Relaxed structures: ZrPd7As2

In ZrPd7As2, one Pd atom in 21 (12-fold site) was replaced by Pt or Au. All runs used one cell of 30 atoms, in which the atoms and the lattice relaxed.

ZrPd7As2 (Fmmm), relaxed in r2SCAN:
{"group": "Fmmm", "cell": {"a": 5.755, "b": 5.759, "c": 19.909}, "sites": [["As", "8i", 0, 0, 0.3255], ["Pd", "4b", 0, 0, 0.5], ["Pd", "8f", 0.25, 0.25, 0.25], ["Pd", "16j", 0.25, 0.25, 0.0987], ["Zr", "4a", 0, 0, 0]]}

ZrPd7As2 (Fmmm), relaxed in PBEsol:
{"group": "Fmmm", "cell": {"a": 5.692, "b": 5.7, "c": 19.878}, "sites": [["As", "8i", 0, 0, 0.3256], ["Pd", "4b", 0, 0, 0.5], ["Pd", "8f", 0.25, 0.25, 0.25], ["Pd", "16j", 0.25, 0.25, 0.0987], ["Zr", "4a", 0, 0, 0]]}

Pt substituting for Pd (12-fold site) in ZrPd7As2 (Fmmm), 1 in 21, relaxed in r2SCAN:
{"group": "Fmmm", "cell": {"a": 5.739, "b": 17.214, "c": 20.054}, "sites": [["As", "8i", 0, 0, 0.3246], ["As", "16m", 0, 0.1666, 0.174], ["Pd", "8f", 0.25, 0.25, 0.25], ["Pd", "8h", 0, 0.1668, 0], ["Pd", "16j", 0.25, 0.25, 0.0984], ["Pd", "16k", 0.25, 0.0836, 0.25], ["Pd", "32p", 0.2499, 0.0833, 0.0988], ["Pt", "4b", 0, 0, 0.5], ["Zr", "4a", 0, 0, 0], ["Zr", "8h", 0, 0.1657, 0.5]]}

Pt substituting for Pd (12-fold site) in ZrPd7As2 (Fmmm), 1 in 21, relaxed in PBEsol:
{"group": "Fmmm", "cell": {"a": 5.656, "b": 16.942, "c": 20.21}, "sites": [["As", "8i", 0, 0, 0.1744], ["As", "16m", 0, 0.1665, 0.3265], ["Pd", "8f", 0.25, 0.25, 0.25], ["Pd", "8h", 0, 0.1669, 0.5], ["Pd", "16j", 0.25, 0.25, 0.0981], ["Pd", "16k", 0.25, 0.0835, 0.25], ["Pd", "32p", 0.2499, 0.0834, 0.4018], ["Pt", "4a", 0, 0, 0], ["Zr", "4b", 0, 0, 0.5], ["Zr", "8h", 0, 0.1661, 0]]}

Au substituting for Pd (12-fold site) in ZrPd7As2 (Fmmm), 1 in 21, relaxed in r2SCAN:
{"group": "Fmmm", "cell": {"a": 5.779, "b": 17.349, "c": 19.891}, "sites": [["As", "8i", 0, 0, 0.324], ["As", "16m", 0, 0.1664, 0.175], ["Au", "4b", 0, 0, 0.5], ["Pd", "8f", 0.25, 0.25, 0.25], ["Pd", "8h", 0, 0.1667, 0], ["Pd", "16j", 0.25, 0.25, 0.0991], ["Pd", "16k", 0.25, 0.0834, 0.25], ["Pd", "32p", 0.2494, 0.0838, 0.0986], ["Zr", "4a", 0, 0, 0], ["Zr", "8h", 0, 0.17, 0.5]]}

Au substituting for Pd (12-fold site) in ZrPd7As2 (Fmmm), 1 in 21, relaxed in PBEsol:
{"group": "Fmmm", "cell": {"a": 5.728, "b": 17.195, "c": 19.782}, "sites": [["As", "8i", 0, 0, 0.3243], ["As", "16m", 0, 0.1664, 0.1751], ["Au", "4b", 0, 0, 0.5], ["Pd", "8f", 0.25, 0.25, 0.25], ["Pd", "8h", 0, 0.1667, 0], ["Pd", "16j", 0.25, 0.25, 0.0993], ["Pd", "16k", 0.25, 0.0834, 0.25], ["Pd", "32p", 0.2494, 0.0838, 0.0988], ["Zr", "4a", 0, 0, 0], ["Zr", "8h", 0, 0.1699, 0.5]]}
